Relaxed structures: Zn5S3SeTe

One point defect at a time was put into Zn5S3SeTe: Te-on-S antisite (site 2 of 3); S vacancy (site 3 of 3); Se-on-S antisite (site 3 of 3). The perfect cell has 30 atoms. Its lattice was held, and the atoms relaxed.

Zn5S3SeTe (Cm), relaxed in PBE (VASP):
{"group": "Cm", "cell": {"a": 6.923, "b": 3.997, "c": 16.523, "beta": 98.03}, "sites": [["S", "2a", 0.1854, 0.5, 0.0572], ["S", "2a", 0.2129, 0, 0.6388], ["S", "2a", 0.4834, 0, 0.45], ["Se", "2a", 0.085, 0, 0.2549], ["Te", "2a", 0.4505, 0.5, 0.8508], ["Zn", "2a", 0.0041, 0, 0.0135], ["Zn", "2a", 0.0315, 0.5, 0.5948], ["Zn", "2a", 0.1357, 0, 0.4067], ["Zn", "2a", 0.2338, 0.5, 0.2016], ["Zn", "2a", 0.2609, 0, 0.7818]]}

A neutral Te-on-S antisite (site 2 of 3) in Zn5S3SeTe (Cm), 30-atom cell, relaxed in PBE (VASP):
30
Lattice="-5.9951 -3.4613 0 5.9951 -3.4613 0 1.9984 1.1538 16.361" pbc="T T T"
Te -2.012 -3.469 2.419
Te 2 -3.448 2.42
Te 0.013 -0.006 2.42
Zn 1.999 -5.746 3.528
Zn -0.019 -2.319 3.524
Zn 4.016 -2.318 3.528
S -0.024 -2.321 5.848
S 1.998 -5.741 5.851
S 4.021 -2.322 5.851
Zn 1.998 -1.154 6.432
Zn 0 -4.614 6.595
Zn -1.998 -1.154 6.595
S 0.001 -4.614 8.982
S -1.997 -1.153 8.982
Te 2 -1.153 9.025
Zn 2 -5.569 9.791
Zn -0.17 -2.406 9.792
Zn 4.17 -2.406 9.791
Se 1.998 -5.743 12.253
Se -0.02 -2.319 12.254
Se 4.019 -2.32 12.253
Zn -2.007 -3.466 13.102
Zn 1.999 -3.451 13.107
Zn 0.009 -0.004 13.107
S -2.006 -3.466 15.448
S 1.996 -3.456 15.454
S 0.004 -0.004 15.454
Zn 1.998 -5.768 16.141
Zn -0.007 -2.312 16.141
Zn 3.997 -2.309 16.141

A neutral S vacancy (site 3 of 3) in Zn5S3SeTe (Cm), 30-atom cell, relaxed in PBE (VASP):
29
Lattice="-5.9951 -3.4613 0 5.9951 -3.4613 0 1.9984 1.1538 16.361" pbc="T T T"
Te 0.023 0.013 2.468
Te 1.88 -3.724 2.62
Te -2.285 -3.433 2.62
Zn 3.907 -2.389 3.439
Zn -0.116 -2.345 3.439
Zn -4.244 -2.45 4.349
S 0.067 -2.309 5.813
S 4.029 -2.249 5.813
Zn 0.179 -4.729 6.385
Zn 1.989 -0.942 6.385
Zn -1.534 -0.885 6.706
S 0.1 -4.597 8.829
S 2.064 -1.076 8.829
S -1.933 -1.116 8.966
Zn 0.105 -2.289 9.626
Zn 4.065 -2.226 9.626
Zn -3.977 -2.296 9.676
Se 0.011 -2.308 12.136
Se 4.002 -2.298 12.136
Se -3.983 -2.3 12.176
Zn -1.985 -3.473 13.081
Zn 1.995 -3.444 13.081
Zn -0.005 -0.003 13.064
S -0.049 -0.028 15.448
S -2.041 -3.522 15.461
S 1.925 -3.468 15.461
Zn 1.963 1.134 16.166
Zn 3.939 -2.388 16.261
Zn -0.098 -2.317 16.261

A neutral Se-on-S antisite (site 3 of 3) in Zn5S3SeTe (Cm), 30-atom cell, relaxed in PBE (VASP):
30
Lattice="-5.9951 -3.4613 0 5.9951 -3.4613 0 1.9984 1.1538 16.361" pbc="T T T"
Te -1.976 -3.473 2.416
Te 2 -3.436 2.416
Te -0.02 -0.012 2.419
Zn -3.994 -2.306 3.459
Zn 0.002 -2.307 3.572
Zn 3.998 -2.306 3.572
Se -3.997 -2.308 5.9
S 0 -2.308 5.91
S 3.996 -2.308 5.91
Zn -0.066 -4.577 6.662
Zn 1.998 -1.23 6.662
Zn -1.934 -1.116 6.662
S -0.011 -4.608 9.025
S 1.999 -1.167 9.025
S -1.986 -1.147 9.025
Zn -3.996 -2.307 9.7
Zn 0.001 -2.307 9.735
Zn 3.998 -2.307 9.735
Se -3.998 -2.308 12.184
Se 0.001 -2.308 12.208
Se 3.997 -2.306 12.208
Zn -2.003 -3.457 13.064
Zn 2 -3.467 13.064
Zn 0.003 0.002 13.064
S -2.002 -3.456 15.42
S 2.001 -3.467 15.42
S -0.005 -0.003 15.42
Zn -4.006 -2.313 16.127
Zn 0.005 -2.313 16.122
Zn 3.995 -2.301 16.122
